Relaxed structures: RuNiGe2

In RuNiGe2, every Ge atom was replaced by Al or Si. Each began in the structure of RuNiGe2, and the atoms and the lattice relaxed within its symmetry.

RuNiSi2 (Pmn21), held on the lattice of RuNiGe2, relaxed in PBE (GPAW):
{"group": "Pmn2_1", "cell": {"a": 3.188, "b": 5.648, "c": 6.417}, "sites": [["Ni", "2a", 0, 0.248, 0.7035], ["Ru", "2a", 0, 0.7511, 0.7997], ["Si", "2a", 0, 0.4398, 0.0591], ["Si", "2a", 0, 0.9367, 0.4376]]}
